Computed properties of RbNaTa2O6 (P4/mmm)

This crystal was modelled from KNaTa2O6 (P4/mmm; itself made from KTaO3 by substitution) by replacing K by Rb.

How was it computed?
The geometry is from PBE (VASP, 520 eV cutoff) under symmetry constraints. Single-point runs followed with the hybrid HSE06@PBE (GPAW). Values from the machine-learned potential SevenNet-l3i5+D3(BJ) follow a separate relaxation.

Computing times, on virtual CPUs of a shared server
Method | k-points | One run
PBE (VASP) | 7×7×3 | not given
LAK (VASP) | 7×7×3 | not given
HSE06@PBE (GPAW) | 4×4×2 | 3 min on 4 CPUs
SevenNet-l3i5+D3(BJ) | n/a | 1.5 s on 1 CPU
One run is the wall time to compute the 10-atom cell from scratch, at fixed geometry with those k-points, plus any analysis of its bands, orbitals and charges, which differs between methods.

Where are the atoms?
The crystal is tetragonal (P4/mmm). Its primitive cell in JSON:
{"lattice_angstrom": [[0.0, -2.8461, 2.8461], [0.0, 2.8461, 2.8461], [-8.0434, 0.0, 0.0]], "species": ["O", "O", "O", "O", "O", "O", "Na", "Rb", "Ta", "Ta"], "fractional": [[0.0, 0.5, 0.7596], [0.0, 0.0, 0.0], [0.5, 0.0, 0.7596], [0.0, 0.5, 0.2404], [0.0, 0.0, 0.5], [0.5, 0.0, 0.2404], [0.5, 0.5, 0.0], [0.5, 0.5, 0.5], [0.0, 0.0, 0.7544], [0.0, 0.0, 0.2456]]}

What is known of its stability?
At 0 K, PBE finds it unstable, with imaginary vibration at the zone centre (down to 87i cm⁻¹).

What does the calculation predict?
Property | PBE | HSE06@PBE | SevenNet-l3i5+D3(BJ)
Band gap (eV) | 2.14 | 3.90 | n/a
Formation energy (eV/atom) | −2.614 | n/a | −2.663
Volume per atom (Å³) | 13.03 | n/a | 12.86
Bulk modulus (GPa) | 189 | n/a | 192
Mean electronic permittivity | 5.49 | n/a | n/a

In PBE the gap is indirect; the valence edge is mainly O p; the conduction edge is mainly Ta d.